Relaxed structures: Hf3TiN4

Biaxial strain was applied to Hf3TiN4 in the (111) plane. Positive strain is tensile. The atoms and the rest of the lattice relaxed, so that the only stress is the imposed one.

Hf3TiN4 (Pm-3m), -1% biaxial strain in the (111) plane, relaxed in r2SCAN (VASP):
{"group": "R-3m", "cell": {"a": 6.243, "c": 7.789}, "sites": [["Hf", "9d", 0, 0.5, 0.5], ["N", "3a", 0, 0, 0], ["N", "9e", 0, 0.5, 0], ["Ti", "3b", 0, 0, 0.5]]}

Hf3TiN4 (Pm-3m), -1% biaxial strain in the (111) plane, relaxed in PBEsol (VASP):
{"group": "R-3m", "cell": {"a": 6.21, "c": 7.75}, "sites": [["Hf", "9d", 0, 0.5, 0.5], ["N", "3a", 0, 0, 0], ["N", "9e", 0, 0.5, 0], ["Ti", "3b", 0, 0, 0.5]]}

Hf3TiN4 (Pm-3m), +1% biaxial strain in the (111) plane, relaxed in r2SCAN (VASP):
{"group": "R-3m", "cell": {"a": 6.369, "c": 7.659}, "sites": [["Hf", "9d", 0, 0.5, 0.5], ["N", "3a", 0, 0, 0], ["N", "9e", 0, 0.5, 0], ["Ti", "3b", 0, 0, 0.5]]}

Hf3TiN4 (Pm-3m), +1% biaxial strain in the (111) plane, relaxed in PBEsol (VASP):
{"group": "R-3m", "cell": {"a": 6.336, "c": 7.615}, "sites": [["Hf", "9d", 0, 0.5, 0.5], ["N", "3a", 0, 0, 0], ["N", "9e", 0, 0.5, 0], ["Ti", "3b", 0, 0, 0.5]]}

Hf3TiN4 (Pm-3m), +2% biaxial strain in the (111) plane, relaxed in r2SCAN (VASP):
{"group": "R-3m", "cell": {"a": 6.432, "c": 7.601}, "sites": [["Hf", "9e", 0, 0.5, 0], ["N", "3b", 0, 0, 0.5], ["N", "9d", 0, 0.5, 0.5], ["Ti", "3a", 0, 0, 0]]}

Hf3TiN4 (Pm-3m), +2% biaxial strain in the (111) plane, relaxed in PBEsol (VASP):
{"group": "R-3m", "cell": {"a": 6.398, "c": 7.554}, "sites": [["Hf", "9d", 0, 0.5, 0.5], ["N", "3a", 0, 0, 0], ["N", "9e", 0, 0.5, 0], ["Ti", "3b", 0, 0, 0.5]]}

Hf3TiN4 (Pm-3m), +2% biaxial strain in the (111) plane, other dimensions held, relaxed in r2SCAN (VASP):
{"group": "R-3m", "cell": {"a": 6.432, "c": 7.724}, "sites": [["Hf", "9e", 0, 0.5, 0], ["N", "3b", 0, 0, 0.5], ["N", "9d", 0, 0.5, 0.5], ["Ti", "3a", 0, 0, 0]]}

Hf3TiN4 (Pm-3m), +2% biaxial strain in the (111) plane, other dimensions held, relaxed in PBEsol (VASP):
{"group": "R-3m", "cell": {"a": 6.398, "c": 7.683}, "sites": [["Hf", "9d", 0, 0.5, 0.5], ["N", "3a", 0, 0, 0], ["N", "9e", 0, 0.5, 0], ["Ti", "3b", 0, 0, 0.5]]}
